Relaxed structures: ScInGaN3

One point defect at a time was put into strained ScInGaN3: Sc vacancy; Ga vacancy; N interstitial. The perfect cell has 30 atoms. Its lattice was held, and the atoms relaxed.

ScInGaN3 (Imm2), under -2.4% of biaxial strain in the (001) plane ({001} on the underlying tetragonal axes), relaxed in PBEsol (VASP):
{"group": "Imm2", "cell": {"a": 3.296, "b": 3.307, "c": 14.731}, "sites": [["Ga", "2a", 0, 0, 0.3312], ["In", "2a", 0, 0, 0.9959], ["N", "2b", 0, 0.5, 0.2578], ["N", "2b", 0, 0.5, 0.5885], ["N", "2b", 0, 0.5, 0.9044], ["Sc", "2a", 0, 0, 0.6722]]}

A neutral Sc vacancy in ScInGaN3 (Imm2), under -2.4% of biaxial strain in the (001) plane ({001} on the underlying tetragonal axes), 30-atom cell, spin-polarized, relaxed in PBEsol (VASP):
29
Lattice="6.5925 -3.3072 0 3.2962 6.6145 0 -4.9444 -1.6536 7.3656" pbc="T T T"
N 1.657 -0.031 1.234
N 4.935 3.338 1.234
N 4.948 0.095 1.31
N 1.645 3.212 1.31
N 8.241 3.307 1.293
Sc 4.867 -1.618 2.477
Sc 1.63 1.528 2.55
Sc 4.962 1.779 2.55
Sc 1.725 4.925 2.477
N -0.064 1.649 3.768
N 3.296 1.654 3.794
N 6.657 1.658 3.768
N -0.113 -1.652 3.955
N 3.409 -1.655 3.955
Ga 0 3.307 4.837
Ga 3.294 -3.342 4.892
Ga 0.003 0.035 4.892
Ga 3.273 0.029 4.891
Ga 3.319 3.278 4.891
N -1.65 3.304 5.928
N 1.65 3.31 5.928
N 1.653 -3.327 5.97
N -1.648 0 5.962
N 1.644 0.02 5.97
In -1.64 -1.666 7.302
In 1.648 -1.654 7.308
In 4.953 1.619 7.308
In -1.656 1.666 7.302
In 1.639 1.688 7.308

A neutral Ga vacancy in ScInGaN3 (Imm2), under -2.4% of biaxial strain in the (001) plane ({001} on the underlying tetragonal axes), 30-atom cell, spin-polarized, relaxed in PBEsol (VASP):
29
Lattice="6.5925 -3.3072 0 3.2962 6.6145 0 -4.9444 -1.6536 7.3656" pbc="T T T"
N 1.623 0.003 1.297
N 4.944 0 1.265
N 1.673 3.305 1.297
N 4.962 3.317 1.308
N 8.223 3.297 1.308
Sc 1.649 -1.652 2.541
Sc 4.979 -1.643 2.519
Sc 4.91 1.643 2.519
Sc 1.648 1.654 2.535
Sc 1.647 4.959 2.541
N 3.323 -1.313 3.621
N 6.565 1.313 3.621
N 0 -1.654 3.799
N 0.02 1.58 3.8
N 3.277 1.727 3.8
Ga 0.1 -0.033 4.864
Ga 3.333 0.092 4.884
Ga -0.036 3.216 4.884
Ga 3.197 3.34 4.864
N 1.721 0.02 5.967
N -1.648 3.307 5.978
N 1.575 3.288 5.967
N 1.327 -3.288 6.127
N -1.327 -0.019 6.127
In -1.68 -1.704 7.316
In 1.68 -1.604 7.316
In 4.936 1.638 7.317
In -1.64 1.67 7.317
In 1.648 1.654 7.319

A neutral N interstitial in ScInGaN3 (Imm2), under -2.4% of biaxial strain in the (001) plane ({001} on the underlying tetragonal axes), 30-atom cell, spin-polarized, relaxed in PBEsol (VASP):
31
Lattice="6.5925 -3.3072 0 3.2962 6.6145 0 -4.9444 -1.6536 7.3656" pbc="T T T"
In 3.249 0.071 0.029
In 3.303 3.351 0.01
N 4.953 -0.002 1.281
N 4.992 3.404 1.261
N 1.585 0.044 1.351
N 1.643 3.365 1.353
N 8.23 3.359 1.384
Sc 5.055 1.707 2.463
Sc 1.625 -1.633 2.582
Sc 4.911 -1.579 2.595
Sc 1.617 1.701 2.566
Sc 1.68 5.012 2.605
N 3.43 1.046 3.599
N 3.438 2.387 3.609
N 3.264 -1.759 3.845
N -0.007 1.745 3.847
N 6.614 1.666 3.836
N 0.007 -1.44 3.868
Ga 3.278 -3.345 4.928
Ga -0.026 3.367 4.918
Ga 3.253 -0.23 5.013
Ga -0.024 0.14 4.951
Ga 3.262 3.649 5.036
N 1.63 -3.267 6.015
N -1.676 0.054 6.025
N 1.635 0.055 6.024
N -1.679 3.337 6.003
N 1.616 3.402 6.013
In 1.697 1.736 7.326
In 1.66 -1.612 7.361
In 4.894 1.686 7.352
